Tetragonal Sr2ScNbO6 from first principles

This crystal was derived from Sr2ScNbO6 (Cm; itself made from BaTiO3 by substitution) by rearranging the Sc and Nb atoms into a pattern of space group I4mm.

Method
Quantum ESPRESSO relaxed the cell in PBEsol, with GBRV 1.5 ultrasoft PBEsol pseudopotentials, cutoffs of 40 Ry for the orbitals and 320 Ry for the density, and Gaussian smearing of 0.02 eV. That geometry also served for the hybrid PBEsol0 (VASP). A copy was also relaxed with the machine-learned potential SevenNet-l3i5+D3(BJ).

Computing times, on virtual CPUs of a shared server
Method | k-points | One run
PBEsol (Quantum ESPRESSO) | 4×4×4 | 2.1 min on 6 CPUs
PBEsol0 (VASP) | 2×2×2 | not given
SevenNet-l3i5+D3(BJ) | n/a | 2.1 s on 1 CPU
One run is the wall time to compute the 20-atom cell from scratch, at fixed geometry with those k-points, plus any analysis of its bands, orbitals and charges, which differs between methods.

A machine-learned potential finds that this structure, once disturbed, distorts and gains at least 20 meV per atom.

Structure
The crystal is tetragonal, I4/mmm (No. 139), with a = 5.701 Å, c = 16.140 Å. Its sites are O 16m (0.244, 0.244, 0.1253), 2b (0, 0, 1/2), 2a (0, 0, 0), 4e (0, 0, 0.2474); Sc 4e (0, 0, 0.3774); Nb 4e (0, 0, 0.1271); Sr 4d (0, 1/2, 1/4), 4c (0, 1/2, 0).

Properties
Property | Method and value
Band gap (eV) | PBEsol gives 2.74, PBEsol0 gives 4.91
Formation energy (eV/atom) | PBEsol gives −3.213, SevenNet-l3i5+D3(BJ) gives −3.141
Volume per atom (Å³) | PBEsol gives 13.11, SevenNet-l3i5+D3(BJ) gives 13.50

In PBEsol the gap is indirect; the valence edge is mainly O p; the conduction edge is mainly Nb d and Sc d.

Experiment
A sample of this composition has been made, with a cell that fits P21/c (Barnes et al., 2006).

Stability
At 0 K, SevenNet-l3i5+D3(BJ) finds it unstable, with imaginary vibration at the zone centre (down to 150i cm⁻¹).